Orthorhombic YRu2GaC from first principles

The starting structure is a calculated one, made by putting other elements into a structure from the Materials Project or the Crystallography Open Database and relaxing it with the learned potential PET-OMat.

Our DFT code relaxed the cell in PBEsol, with our DFT code's soft PAW datasets, plane waves to 420 eV, Gaussian smearing of 0.1 eV. That geometry also served for the hybrid HSE12s (our DFT code). A copy was also relaxed with the hybrid HSE06 (our DFT code) and the machine-learned potential PET-OMat-S.

Computing times, on virtual CPUs of a shared AMD EPYC server
Method | k-points | One run
PBEsol (our DFT code) | 9×9×5 | 62 s on 1 CPU
r2SCAN (VASP) | 9×9×5 | not given
HSE12s (our DFT code) | 9×9×5 | 4.6 min on 8 CPUs
HSE06 (our DFT code) | 9×9×5 | 3.6 min on 16 CPUs
PET-OMat-S | n/a | under 1 s on 1 CPU
One run is the wall time to compute the 10-atom cell from scratch, at fixed geometry with those k-points, plus any analysis of its bands, orbitals and charges, which differs between methods.

The formation energy's elemental references include diamond-cubic C. HSE06 tends to make a metal's bands too wide and its moments too large, so a GGA is often nearer to measurement. HSE12s tends to make a metal's bands too wide and its moments too large, so a GGA is often nearer to measurement. HSE12s is a refit of the screened hybrid HSE06, with more exact exchange of half the range. The density of states is a broadened average over interpolated bands, and can be 20% or more from the value at the Fermi level itself.

Orthorhombic, Cmcm (No. 63), with a = 3.875 Å, b = 10.944 Å, c = 7.230 Å
C 4a (0, 0, 0)
Ga 4c (0, 0.2685, 1/4)
Y 4c (0, 0.5461, 1/4)
Ru 8f (0, 0.1639, 0.558)

Formation energy (eV/atom): PBEsol gives −0.397, HSE06 gives −0.496, PET-OMat-S gives −0.409
Volume per atom (Å³): PBEsol gives 15.33, HSE06 gives 15.52, PET-OMat-S gives 15.88
Bulk modulus (GPa): PET-OMat-S gives 151
Density of states at E_F (states/eV per atom): PBEsol gives 0.85, HSE06 gives 0.61, HSE12s gives 0.63

It has no band gap in PBEsol, and the states at the Fermi level are mainly Ru d. It has none in HSE12s or HSE06 either.

At 0 K, PET-OMat-S finds it unstable, with imaginary vibration in a supercell of 80 atoms (down to 45i cm⁻¹).